Crystal record: Na6Fe2O5 (P42/mnm)

The starting structure is that of K6Co2O5 (P42/mnm), with Co replaced by Fe, and K replaced by Na.

Method
VASP relaxed the atoms and the lattice in PBE+U, with PBE PAW potentials (O, Na_pv, Fe_pv), a 520 eV cutoff, Gaussian smearing of 0.05 eV, U = 5.3 eV on Fe d and 4×4×2 k-points along the computed cell's own vectors. r2SCAN was run once at that geometry, with no U, from the same starting spins. The spins are collinear and spin–orbit coupling is left out, so no moment has an orbital part. An atom's moment is the part within a sphere round it, so the atoms' moments needn't add up to the cell's. In a test, such moments on V to Ni lay typically 0.2 to 0.4 μB from measured ordered moments. In a test, a search of spin orders like the one below ended with antiparallel spins for three in four known antiferromagnets, and with parallel ones for seven in eight ferromagnets.

Computing times, on virtual CPUs of a shared server
Method | k-points | Work | Runs | Total CPU time
PBE+U (VASP) | 4×4×2 | 1 cell of 26 atoms, relaxed | 6 | 3.6 h
r2SCAN (VASP) | 4×4×2 | 1 cell of 26 atoms, fixed geometry | 1 | 88 min
A total includes any relaxation, mostly from another method's geometry, and further runs for band edges, spin states, other properties or references, whose cells and meshes can differ.

A machine-learned potential finds that the relaxed structure, once disturbed, distorts and gains about 37 meV per atom or more. The PBE+U formation energy is against the pure elements, each relaxed by the same method but with no U on Fe. It includes the fitted corrections of Wang et al. (2021) that the Materials Project uses: −0.687 eV for each O and −2.256 eV for each Fe. In a test on known compounds, such values lay typically 0.05 eV per atom from measured enthalpies, and over 0.18 in one case of ten. It doesn't show whether the crystal is stable against other compounds.

Structure
The crystal is tetragonal (P42/mnm). Its 26-atom cell in POSCAR format:
Na6Fe2O5
1.0
6.1808 0 0
0 6.1808 0
0 0 10.9066
O Na Fe
10 12 4
Direct
0 0 0.5
0.5 0.5 0
0.8001 0.8001 0.1563
0.6999 0.3001 0.3437
0.8001 0.8001 0.8437
0.6999 0.3001 0.6563
0.1999 0.1999 0.1563
0.1999 0.1999 0.8437
0.3001 0.6999 0.6563
0.3001 0.6999 0.3437
0.5 0.5 0.7818
0 0 0.2818
0 0 0.7182
0.5 0.5 0.2182
0.8179 0.1821 0
0.1821 0.8179 0
0.3179 0.3179 0.5
0.6821 0.6821 0.5
0.5 0 0.75
0 0.5 0.25
0 0.5 0.75
0.5 0 0.25
0.2158 0.7842 0.5
0.7158 0.7158 0
0.7842 0.2158 0.5
0.2842 0.2842 0

Spin moments in μB, in the same order of atoms:
PBE+U: 0.00 0.00 0.10 −0.10 0.10 −0.10 −0.10 −0.10 0.10 0.10 0.00 0.00 0.00 0.00 0.00 0.00 0.00 0.00 0.00 0.00 0.00 0.00 3.64 3.64 −3.64 −3.64
r2SCAN: 0.00 0.00 0.18 −0.18 0.18 −0.18 −0.18 −0.18 0.18 0.18 0.00 0.00 0.00 0.00 0.00 0.00 0.00 0.00 0.00 0.00 0.00 0.00 3.47 3.47 −3.47 −3.47

Results
Property | Method and value
Net spin moment of the 26-atom cell | PBE+U gives 0.00 μB, r2SCAN gives 0.00 μB
Formation energy | PBE+U gives −1.500 eV/atom
Volume | PBE+U gives 16.03 Å³ per atom

In PBE+U the state given has antiparallel spins that cancel, and a gap at the computed k-points. Its spins started with sizes of 5 μB on Fe. The crystal was first relaxed from a start with parallel spins, and two other patterns of signs were then tried at that geometry. The lower lay 64 meV per atom of Fe below the first state, so it was relaxed in its turn and is the one given. The first had parallel spins, with a net moment of 16.00 μB for this cell. An order that wasn't tried may lie lower. The relaxation kept the symmetry of the atoms and their starting spins. Any distortions of under 0.02 Å were then averaged out.